Magnetic moments of Sr3MgCrO6 (C2/c)

The starting structure is that of Sr3MgRhO6 (R-3c), with Rh replaced by Cr.

VASP relaxed the atoms and the lattice in PBE+U, with PBE PAW potentials (O, Mg, Cr_pv, Sr_sv), a 520 eV cutoff, Gaussian smearing of 0.05 eV, U = 3.7 eV on Cr d and 4×4×4 k-points along the computed cell's own vectors. r2SCAN was run once at that geometry, with no U, from the same starting spins. Its potential for Cr has the 3p shell in the core. The spins are collinear and spin–orbit coupling is left out, so no moment has an orbital part. An atom's moment is the part within a sphere round it, so the atoms' moments needn't add up to the cell's. In a test, such moments on V to Ni lay typically 0.2 to 0.4 μB from measured ordered moments. In a test, a search of spin orders like the one below ended with antiparallel spins for three in four known antiferromagnets, and with parallel ones for seven in eight ferromagnets.

Computing times, on virtual CPUs of a shared Intel Xeon server
Method | k-points | Work | Runs | Total CPU time
PBE+U (VASP) | 4×4×4 | 1 cell of 22 atoms, relaxed | 17 | 19 h
r2SCAN (VASP) | 4×4×4 | 1 cell of 22 atoms, fixed geometry | 1 | 91 min
A total includes any relaxation, mostly from another method's geometry, and further runs for band edges, spin states, other properties or references, whose cells and meshes can differ.

The PBE+U formation energy is against the pure elements, each relaxed by the same method but with no U on Cr. It includes the fitted corrections of Wang et al. (2021) that the Materials Project uses: −0.687 eV for each O and −1.999 eV for each Cr. In a test on known compounds, such values lay typically 0.05 eV per atom from measured enthalpies, and over 0.18 in one case of ten. It doesn't show whether the crystal is stable against other compounds.

The crystal is monoclinic, C2/c (No. 15), with a = 9.118 Å, b = 9.704 Å, c = 6.769 Å, β = 94.5°. These and the sites are of the conventional cell, and the computed one has 22 atoms.

Element | Site | Position | Spin moment in PBE+U (μB) | Spin moment in r2SCAN (μB)
O | 8f | 0.0686, 0.1542, 0.0413 | −0.03 | −0.02
O | 8f | 0.2785, 0.3157, 0.2822 | 0.00 | 0.01
O | 8f | 0.3719, 0.0932, 0.0866 | −0.03 | −0.03
Mg | 4e | 0, 0.2464, 3/4 | 0.00 | 0.00
Cr | 4c | 1/4, 1/4, 0 | 2.06 | 2.00
Sr | 8f | 0.1825, 0.0699, 0.3878 | 0.00 | 0.00
Sr | 4e | 0, 0.3879, 1/4 | 0.00 | 0.00

Net spin moment of the 22-atom cell: PBE+U gives 4.00 μB, r2SCAN gives 4.00 μB
Formation energy: PBE+U gives −2.878 eV/atom
Volume: PBE+U gives 13.57 Å³ per atom

In PBE+U the state given has parallel spins, and a gap at the computed k-points. Its spins started with sizes of 4 μB on Cr. The crystal was first relaxed from a start with parallel spins, and one other pattern of signs was then tried at that geometry. The first state was taken further. The other had antiparallel spins that cancel, and lay 64 meV per atom of Cr above it. An order that wasn't tried may lie lower. While the symmetry was kept, the lowest of these states had partly filled d levels and no gap. So it was relaxed again with no symmetry, which lets the d orbitals fill otherwise. That lowered it by 32 meV per atom, and gave the structure and values here. The orders weren't compared again. Any distortions of under 0.02 Å were then averaged out. The crystal started in the space group R-3c and ended in C2/c. That change may belong to this one state at 0 K, and need not be seen in a sample.